Crystal record: Cu4MnF7 (F-43m)

The starting structure is that of Li4VF7 (F-43m), with V replaced by Mn, and Li replaced by Cu.

VASP relaxed the atoms and the lattice in PBE+U, with PBE PAW potentials (F, Mn_pv, Cu), a 520 eV cutoff, Gaussian smearing of 0.05 eV, U = 3.9 eV on Mn d and 4×4×4 k-points along the computed cell's own vectors. r2SCAN was run once at that geometry, with no U, from the same starting spins. The spins are collinear and spin–orbit coupling is left out, so no moment has an orbital part. An atom's moment is the part within a sphere round it, so the atoms' moments needn't add up to the cell's. In a test, such moments on V to Ni lay typically 0.2 to 0.4 μB from measured ordered moments. In a test, a search of spin orders like the one below ended with antiparallel spins for three in four known antiferromagnets, and with parallel ones for seven in eight ferromagnets.

Computing times, on virtual CPUs of a shared Intel Xeon server
Method | k-points | Work | Runs | Total CPU time
PBE+U (VASP) | 4×4×4 | 1 cell of 12 atoms, relaxed | 7 | 6.8 h
r2SCAN (VASP) | 4×4×4 | 1 cell of 12 atoms, fixed geometry | 1 | 28 min
A total includes any relaxation, mostly from another method's geometry, and further runs for band edges, spin states, other properties or references, whose cells and meshes can differ.

A machine-learned potential finds that the relaxed structure, once disturbed, distorts and gains about 25 meV per atom or more. In a metal, r2SCAN tends to overstate moments. The PBE+U formation energy is against the pure elements, each relaxed by the same method but with no U on Mn. It includes the fitted corrections of Wang et al. (2021) that the Materials Project uses: −0.462 eV for each F and −1.668 eV for each Mn. In a test on known compounds, such values lay typically 0.05 eV per atom from measured enthalpies, and over 0.18 in one case of ten. It doesn't show whether the crystal is stable against other compounds.

The crystal is cubic (F-43m). Its 12-atom cell in fractional coordinates:
a, b, c = 6.446, 6.446, 6.446 Å; α, β, γ = 60°, 60°, 60°
F 0.7289 0.2711 0.2711
F 0.2711 0.7289 0.2711
F 0.2711 0.2711 0.7289
F 0.2711 0.7289 0.7289
F 0.25 0.25 0.25
F 0.7289 0.7289 0.2711
F 0.7289 0.2711 0.7289
Mn 0.5 0.5 0.5
Cu 0.1067 0.1067 0.1067
Cu 0.68 0.1067 0.1067
Cu 0.1067 0.68 0.1067
Cu 0.1067 0.1067 0.68

Spin moments in μB, in the same order of atoms:
PBE+U: 0.00 0.00 0.00 0.00 −0.02 0.00 0.00 4.58 −0.19 −0.19 −0.19 −0.19
r2SCAN: 0.00 0.00 0.00 0.00 −0.01 0.00 0.00 4.43 −0.16 −0.16 −0.16 −0.16

Property | Method and value
Net spin moment of the 12-atom cell | PBE+U gives 4.00 μB, r2SCAN gives 4.00 μB
Formation energy | PBE+U gives −1.758 eV/atom
Volume | PBE+U gives 15.79 Å³ per atom

In PBE+U the state given has parallel spins, and no gap or one of under 0.1 eV. Its spins started with sizes of 5 μB on Mn and 1 μB on Cu. The crystal was first relaxed from a start with parallel spins, and two other patterns of signs were then tried at that geometry. The first state is the one given. The nearest other had antiparallel spins that cancel, and lay 28 meV per atom of Mn above it. An order that wasn't tried may lie lower. The relaxation kept the symmetry of the atoms and their starting spins. Any distortions of under 0.02 Å were then averaged out.